Relaxed structures: Bi4Sb2Se9

In Bi4Sb2Se9, every Bi atom was replaced by Sc or In. Each began in the structure of Bi4Sb2Se9, and the atoms and the lattice relaxed within its symmetry.

Bi4Sb2Se9 (Cm), relaxed in LDA (SIESTA):
{"group": "Cm", "cell": {"a": 18.805, "b": 4.115, "c": 13.318, "beta": 127.19}, "sites": [["Bi", "2a", 0.0345, 0.5, 0.8662], ["Bi", "2a", 0.2006, 0, 0.2007], ["Bi", "2a", 0.2983, 0.5, 0.801], ["Bi", "2a", 0.3682, 0.5, 0.5322], ["Sb", "2a", 0.1308, 0, 0.465], ["Sb", "2a", 0.4659, 0, 0.1345], ["Se", "2a", 0.0558, 0, 0.7362], ["Se", "2a", 0.1102, 0.5, 0.59], ["Se", "2a", 0.1653, 0.5, 0.3348], ["Se", "2a", 0.2215, 0.5, 0.0709], ["Se", "2a", 0.2827, 0, 0.9376], ["Se", "2a", 0.3318, 0, 0.6658], ["Se", "2a", 0.3881, 0, 0.4015], ["Se", "2a", 0.4479, 0.5, 0.2627], ["Se", "2a", 0.4985, 0.5, 0.0008]]}

Sc4Sb2Se9 (Cm), relaxed in rev-vdW-DF2 (VASP):
{"group": "Cm", "cell": {"a": 19.067, "b": 3.898, "c": 13.111, "beta": 129.59}, "sites": [["Sb", "2a", 0.0384, 0.5, 0.868], ["Sb", "2a", 0.3693, 0.5, 0.5329], ["Sc", "2a", 0.1369, 0, 0.4683], ["Sc", "2a", 0.1813, 0, 0.1997], ["Sc", "2a", 0.3026, 0.5, 0.7981], ["Sc", "2a", 0.4683, 0, 0.1321], ["Se", "2a", 0.0562, 0, 0.7371], ["Se", "2a", 0.1268, 0.5, 0.592], ["Se", "2a", 0.162, 0.5, 0.3324], ["Se", "2a", 0.2109, 0.5, 0.0897], ["Se", "2a", 0.2954, 0, 0.9273], ["Se", "2a", 0.3238, 0, 0.6679], ["Se", "2a", 0.3685, 0, 0.388], ["Se", "2a", 0.4625, 0.5, 0.2607], ["Se", "2a", 0.4972, 0.5, 0.0059]]}

Sc4Sb2Se9 (Cm), relaxed in LDA (SIESTA):
{"group": "Cm", "cell": {"a": 18.708, "b": 3.854, "c": 12.918, "beta": 129.34}, "sites": [["Sb", "2a", 0.0388, 0.5, 0.8681], ["Sb", "2a", 0.3693, 0.5, 0.5319], ["Sc", "2a", 0.136, 0, 0.4679], ["Sc", "2a", 0.1817, 0, 0.2], ["Sc", "2a", 0.3023, 0.5, 0.7988], ["Sc", "2a", 0.4676, 0, 0.1323], ["Se", "2a", 0.0583, 0, 0.7363], ["Se", "2a", 0.1261, 0.5, 0.5924], ["Se", "2a", 0.1613, 0.5, 0.3326], ["Se", "2a", 0.2132, 0.5, 0.0921], ["Se", "2a", 0.2944, 0, 0.9275], ["Se", "2a", 0.3237, 0, 0.6681], ["Se", "2a", 0.3692, 0, 0.385], ["Se", "2a", 0.4612, 0.5, 0.2608], ["Se", "2a", 0.4967, 0.5, 0.0062]]}

In4Sb2Se9 (Cm), relaxed in rev-vdW-DF2 (VASP):
{"group": "Cm", "cell": {"a": 18.893, "b": 4.031, "c": 13.199, "beta": 128.52}, "sites": [["In", "2a", 0.134, 0, 0.4709], ["In", "2a", 0.1966, 0, 0.2002], ["In", "2a", 0.2986, 0.5, 0.7987], ["In", "2a", 0.469, 0, 0.1343], ["Sb", "2a", 0.0327, 0.5, 0.8703], ["Sb", "2a", 0.3648, 0.5, 0.5332], ["Se", "2a", 0.0012, 0, 0.0066], ["Se", "2a", 0.0498, 0, 0.7387], ["Se", "2a", 0.1219, 0.5, 0.5934], ["Se", "2a", 0.1622, 0.5, 0.3227], ["Se", "2a", 0.2116, 0.5, 0.0729], ["Se", "2a", 0.2926, 0, 0.9281], ["Se", "2a", 0.3252, 0, 0.6644], ["Se", "2a", 0.38, 0, 0.4043], ["Se", "2a", 0.4599, 0.5, 0.2615]]}

In4Sb2Se9 (Cm), relaxed in LDA (SIESTA):
{"group": "Cm", "cell": {"a": 18.431, "b": 3.995, "c": 12.972, "beta": 127.77}, "sites": [["In", "2a", 0.1331, 0, 0.4694], ["In", "2a", 0.1972, 0, 0.1994], ["In", "2a", 0.2974, 0.5, 0.7988], ["In", "2a", 0.4672, 0, 0.134], ["Sb", "2a", 0.0339, 0.5, 0.8693], ["Sb", "2a", 0.3657, 0.5, 0.5328], ["Se", "2a", 0.0013, 0, 0.0086], ["Se", "2a", 0.0533, 0, 0.7376], ["Se", "2a", 0.1199, 0.5, 0.5932], ["Se", "2a", 0.162, 0.5, 0.3244], ["Se", "2a", 0.2149, 0.5, 0.0744], ["Se", "2a", 0.2899, 0, 0.9285], ["Se", "2a", 0.3257, 0, 0.6663], ["Se", "2a", 0.3813, 0, 0.4013], ["Se", "2a", 0.4572, 0.5, 0.262]]}

In4Sb2Se9 (Cm), held on the lattice of Bi4Sb2Se9, relaxed in r2SCAN+D3(BJ) (VASP):
{"group": "Cm", "cell": {"a": 19.601, "b": 4.102, "c": 13.584, "beta": 128.79}, "sites": [["In", "2a", 0.1373, 0, 0.4667], ["In", "2a", 0.1925, 0, 0.1981], ["In", "2a", 0.2884, 0.5, 0.7815], ["In", "2a", 0.471, 0, 0.127], ["Sb", "2a", 0.0359, 0.5, 0.8756], ["Sb", "2a", 0.3537, 0.5, 0.5291], ["Se", "2a", 0.0144, 0, 0.028], ["Se", "2a", 0.0468, 0, 0.7522], ["Se", "2a", 0.1215, 0.5, 0.5803], ["Se", "2a", 0.1722, 0.5, 0.3382], ["Se", "2a", 0.2064, 0.5, 0.0777], ["Se", "2a", 0.3018, 0, 0.9209], ["Se", "2a", 0.3216, 0, 0.6632], ["Se", "2a", 0.3662, 0, 0.4046], ["Se", "2a", 0.4702, 0.5, 0.2567]]}

In4Sb2Se9 (Cm), held on the lattice of Bi4Sb2Se9, relaxed in rev-vdW-DF2 (VASP):
{"group": "Cm", "cell": {"a": 19.323, "b": 4.133, "c": 13.53, "beta": 128.01}, "sites": [["In", "2a", 0.1364, 0, 0.4711], ["In", "2a", 0.1938, 0, 0.199], ["In", "2a", 0.2972, 0.5, 0.7942], ["In", "2a", 0.4731, 0, 0.1347], ["Sb", "2a", 0.0308, 0.5, 0.8725], ["Sb", "2a", 0.3601, 0.5, 0.5319], ["Se", "2a", 0.0061, 0, 0.0129], ["Se", "2a", 0.0421, 0, 0.74], ["Se", "2a", 0.1255, 0.5, 0.5909], ["Se", "2a", 0.1643, 0.5, 0.3238], ["Se", "2a", 0.2055, 0.5, 0.0719], ["Se", "2a", 0.3004, 0, 0.9275], ["Se", "2a", 0.3244, 0, 0.6636], ["Se", "2a", 0.3731, 0, 0.4049], ["Se", "2a", 0.4672, 0.5, 0.2612]]}

In4Sb2Se9 (Cm), held on the lattice of Bi4Sb2Se9, relaxed in LDA (SIESTA):
{"group": "Cm", "cell": {"a": 18.805, "b": 4.115, "c": 13.317, "beta": 127.19}, "sites": [["In", "2a", 0.0294, 0.5, 0.866], ["In", "2a", 0.2071, 0, 0.2092], ["In", "2a", 0.3043, 0.5, 0.8018], ["In", "2a", 0.3653, 0.5, 0.5336], ["Sb", "2a", 0.1391, 0, 0.4673], ["Sb", "2a", 0.4673, 0, 0.1272], ["Se", "2a", 0.037, 0, 0.7403], ["Se", "2a", 0.1259, 0.5, 0.5968], ["Se", "2a", 0.1748, 0.5, 0.3341], ["Se", "2a", 0.2023, 0.5, 0.074], ["Se", "2a", 0.2896, 0, 0.9251], ["Se", "2a", 0.3352, 0, 0.6717], ["Se", "2a", 0.3781, 0, 0.413], ["Se", "2a", 0.4537, 0.5, 0.2589], ["Se", "2a", 0.4909, 0.5, 0.9811]]}
